Relaxed structures: InCrO2

Biaxial strain was applied to InCrO2 in the (010) plane. Positive strain is tensile. Indices refer to the conventional cell of the ordered crystal (C2/m). The atoms and the rest of the lattice relaxed, so that the only stress is the imposed one.

InCrO2 (C2/m), -1.5% biaxial strain in the (010) plane, spin-polarized, relaxed in r2SCAN (VASP):
{"group": "C2/m", "cell": {"a": 5.073, "b": 3.029, "c": 6.654, "beta": 104.49}, "sites": [["Cr", "2d", 0, 0.5, 0.5], ["In", "2a", 0, 0, 0], ["O", "4i", 0.1116, 0, 0.344]]}

InCrO2 (C2/m), -1.5% biaxial strain in the (010) plane, spin-polarized, relaxed in PBEsol (VASP):
{"group": "C2/m", "cell": {"a": 4.993, "b": 3.016, "c": 6.653, "beta": 103.96}, "sites": [["Cr", "2d", 0, 0.5, 0.5], ["In", "2a", 0, 0, 0], ["O", "4i", 0.1108, 0, 0.3448]]}

InCrO2 (C2/m), -0.75% biaxial strain in the (010) plane, spin-polarized, relaxed in r2SCAN (VASP):
{"group": "C2/m", "cell": {"a": 5.112, "b": 3.015, "c": 6.705, "beta": 104.49}, "sites": [["Cr", "2d", 0, 0.5, 0.5], ["In", "2a", 0, 0, 0], ["O", "4i", 0.1128, 0, 0.3442]]}

InCrO2 (C2/m), -0.75% biaxial strain in the (010) plane, spin-polarized, relaxed in PBEsol (VASP):
{"group": "C2/m", "cell": {"a": 5.031, "b": 3.003, "c": 6.704, "beta": 103.96}, "sites": [["Cr", "2d", 0, 0.5, 0.5], ["In", "2a", 0, 0, 0], ["O", "4i", 0.1121, 0, 0.3453]]}

InCrO2 (C2/m), +0.75% biaxial strain in the (010) plane, spin-polarized, relaxed in r2SCAN (VASP):
{"group": "C2/m", "cell": {"a": 5.189, "b": 2.99, "c": 6.806, "beta": 104.49}, "sites": [["Cr", "2d", 0, 0.5, 0.5], ["In", "2a", 0, 0, 0], ["O", "4i", 0.1148, 0, 0.3449]]}

InCrO2 (C2/m), +0.75% biaxial strain in the (010) plane, spin-polarized, relaxed in PBEsol (VASP):
{"group": "C2/m", "cell": {"a": 5.108, "b": 2.976, "c": 6.805, "beta": 103.96}, "sites": [["Cr", "2d", 0, 0.5, 0.5], ["In", "2a", 0, 0, 0], ["O", "4i", 0.1147, 0, 0.3467]]}

InCrO2 (C2/m), +1.5% biaxial strain in the (010) plane, spin-polarized, relaxed in r2SCAN (VASP):
{"group": "C2/m", "cell": {"a": 5.227, "b": 2.979, "c": 6.857, "beta": 104.49}, "sites": [["Cr", "2d", 0, 0.5, 0.5], ["In", "2a", 0, 0, 0], ["O", "4i", 0.1157, 0, 0.3453]]}

InCrO2 (C2/m), +1.5% biaxial strain in the (010) plane, spin-polarized, relaxed in PBEsol (VASP):
{"group": "C2/m", "cell": {"a": 5.146, "b": 2.963, "c": 6.856, "beta": 103.96}, "sites": [["Cr", "2d", 0, 0.5, 0.5], ["In", "2a", 0, 0, 0], ["O", "4i", 0.1161, 0, 0.3476]]}

InCrO2 (C2/m), +1.5% biaxial strain in the (010) plane, other dimensions held, spin-polarized, relaxed in r2SCAN (VASP):
{"group": "C2/m", "cell": {"a": 5.227, "b": 3.002, "c": 6.857, "beta": 104.49}, "sites": [["Cr", "2d", 0, 0.5, 0.5], ["In", "2a", 0, 0, 0], ["O", "4i", 0.1154, 0, 0.3458]]}

InCrO2 (C2/m), +1.5% biaxial strain in the (010) plane, other dimensions held, spin-polarized, relaxed in PBEsol (VASP):
{"group": "C2/m", "cell": {"a": 5.146, "b": 2.99, "c": 6.856, "beta": 103.96}, "sites": [["Cr", "2d", 0, 0.5, 0.5], ["In", "2a", 0, 0, 0], ["O", "4i", 0.1156, 0, 0.3484]]}
